Relaxed structures: HfSiC2

One point defect at a time was put into HfSiC2: Si-on-C antisite (next to 3 Hf and 1 Si); Si-on-C antisite (next to 1 Hf and 3 Si). The perfect cell has 32 atoms. Its lattice was held, and the atoms relaxed.

A neutral Si-on-C antisite (next to 3 Hf and 1 Si) in HfSiC2 (P63mc), 32-atom cell, relaxed in PBEsol (VASP):
{"group": "P3m1", "cell": {"a": 6.69, "c": 10.716}, "sites": [["C", "1a", 0, 0, 0.4944], ["C", "1a", 0, 0, 0.9695], ["C", "1c", "2/3", "1/3", 0.2626], ["C", "3d", 0.0027, 0.5013, 0.4686], ["C", "3d", 0.1593, 0.3186, 0.2609], ["C", "3d", 0.3461, 0.173, 0.763], ["C", "3d", 0.5071, 0.0143, 0.9964], ["Hf", "1a", 0, 0, 0.1766], ["Hf", "1a", 0, 0, 0.7073], ["Hf", "3d", 0.0005, 0.5002, 0.202], ["Hf", "3d", 0.5132, 0.0263, 0.6708], ["Si", "1b", "1/3", "2/3", 0.7873], ["Si", "1b", "1/3", "2/3", 0.9936], ["Si", "1c", "2/3", "1/3", 0.431], ["Si", "3d", 0.1632, 0.3264, 0.432], ["Si", "3d", 0.3414, 0.1707, 0.9349]]}
